Hexagonal Mn3Ru3AsP2 from first principles

Mn3Ru3AsP2 was built from Mn3Ni3AsP2 (P-6; itself made from MnNiP by substitution) by replacing Ni by Ru.

How was it computed?
We optimised the atoms and lattice with plane-wave PBEsol in VASP, keeping the symmetry. For comparison we relaxed it with the machine-learned potential PET-OMat-S.

Computing times, on virtual CPUs of a shared server
Method | k-points | One run
PBEsol (VASP) | 6×6×9 | 2.9 min on 4 CPUs
PET-OMat-S | n/a | under 1 s on 1 CPU
One run is the wall time to compute the 9-atom cell from scratch, at fixed geometry with those k-points, plus any analysis of its bands, orbitals and charges, which differs between methods.

A machine-learned potential finds that this structure, once disturbed, distorts and gains at least 7 meV per atom. The density of states is a broadened average over interpolated bands, and can be 20% or more from the value at the Fermi level itself. The formation energy's elemental references include antiferromagnetic fcc Mn and orthorhombic P. The spins were started parallel, and another order may lie lower.

Where are the atoms?
data_Mn3Ru3AsP2
_symmetry_space_group_name_H-M 'P-6'
_symmetry_Int_Tables_number 174
_cell_length_a 6.315
_cell_length_b 6.315
_cell_length_c 3.459
_cell_angle_alpha 90
_cell_angle_beta 90
_cell_angle_gamma 120
loop_
_atom_site_label
_atom_site_fract_x
_atom_site_fract_y
_atom_site_fract_z
P1 0.6667 0.3333 0
P2 0.3333 0.6667 0.5
Mn1 0.2743 0.3541 0
Ru1 0.4171 0.0744 0.5
As1 0 0 0.5

What does the calculation predict?
Property | PBEsol | PET-OMat-S
Formation energy (eV/atom) | −0.407 | −0.426
Spin moment per atom (μB) | 1.26 | n/a
Volume per atom (Å³) | 13.27 | 13.61
Bulk modulus (GPa) | n/a | 172
Density of states at E_F (states/eV per atom) | 0.64 | n/a

It has no band gap in PBEsol, and the states at the Fermi level are mainly Ru d and Mn d.

What is known of its stability?
At 0 K, PET-OMat-S finds it unstable, with imaginary vibration in a supercell of 72 atoms (down to 76i cm⁻¹).